Relaxed structures: HfTi3N2

Films of HfTi3N2 with (010) faces were cut to different thicknesses. Each has the bulk's composition, and bare surfaces. Indices refer to the conventional cell of the ordered crystal (Amm2). On the tetragonal axes of the simpler crystal in which Ti and Hf aren't told apart, (010) is of the type {110}. The in-plane lattice was held at the bulk's, and all atoms relaxed.

The (010) surface of HfTi3N2 (Amm2), 3.5 Å film, relaxed in r2SCAN (VASP):
6
Lattice="7.2526 0 0 0 3.0872 0 0 0 15.7911" pbc="T T F"
Ti 3.669 1.544 6.604
Hf 1.419 0 7.896
N 3.667 0 7.896
Ti 5.797 0 7.896
N 7.163 1.544 7.896
Ti 3.669 1.544 9.187

The (010) surface of HfTi3N2 (Amm2), 6.9 Å film, relaxed in r2SCAN (VASP):
12
Lattice="7.2526 0 0 0 3.0872 0 0 0 19.2649" pbc="T T F"
Ti 3.689 1.544 6.616
Hf 1.443 0 7.826
N 7.163 1.544 7.834
N 3.673 0 7.869
Ti 5.794 0 7.966
Ti 3.622 1.544 9.281
Ti 7.249 1.544 9.984
Ti 2.168 0 11.299
N 0.046 0 11.396
Hf 5.069 0 11.439
N 3.537 1.544 11.431
Ti 0.063 1.544 12.649

The (010) surface of HfTi3N2 (Amm2), 6.9 Å film, relaxed in PBEsol (Quantum ESPRESSO):
12
Lattice="7.219 0 0 0 3.0651 0 0 0 19.2649" pbc="T T F"
Ti 3.684 1.533 6.64
Hf 1.437 0 7.84
N 7.119 1.533 7.839
N 3.659 0 7.9
Ti 5.762 0 7.981
Ti 3.606 1.533 9.286
Ti 7.215 1.533 9.979
Ti 2.153 0 11.284
N 0.05 0 11.365
Hf 5.047 0 11.424
N 3.509 1.533 11.426
Ti 0.074 1.533 12.625

The (010) surface of HfTi3N2 (Amm2), 10.4 Å film, relaxed in r2SCAN (VASP):
18
Lattice="7.2526 0 0 0 3.0872 0 0 0 22.7387" pbc="T T F"
Ti 3.697 1.544 6.6
Hf 1.432 0 7.762
N 7.147 1.544 7.803
N 3.656 0 7.873
Ti 5.785 0 7.966
Ti 3.569 1.544 9.276
Ti 0.065 1.544 9.972
N 0.082 0 11.369
Ti 2.149 0 11.369
Hf 5.14 0 11.369
N 3.572 1.544 11.369
Ti 0.065 1.544 12.766
Ti 3.569 1.544 13.462
Ti 5.785 0 14.772
N 3.656 0 14.865
N 7.147 1.544 14.936
Hf 1.432 0 14.977
Ti 3.697 1.544 16.139

The (010) surface of HfTi3N2 (Amm2), 13.9 Å film, relaxed in r2SCAN (VASP):
24
Lattice="7.2526 0 0 0 3.0872 0 0 0 26.2125" pbc="T T F"
Ti 3.695 1.544 6.599
Hf 1.416 0 7.742
N 7.131 1.544 7.797
N 3.638 0 7.867
Ti 5.773 0 7.982
Ti 3.539 1.544 9.274
Ti 0.088 1.544 9.963
Hf 5.142 0 11.326
N 0.084 0 11.362
Ti 2.158 0 11.394
N 3.574 1.544 11.36
Ti 0.024 1.544 12.758
Ti 3.651 1.544 13.455
Ti 5.785 0 14.819
Hf 1.516 0 14.886
N 3.71 0 14.851
N 7.201 1.544 14.853
Ti 3.714 1.544 16.249
Ti 7.165 1.544 16.938
Ti 2.147 0 18.231
N 0.012 0 18.346
N 3.505 1.544 18.416
Hf 5.042 0 18.471
Ti 0.068 1.544 19.613
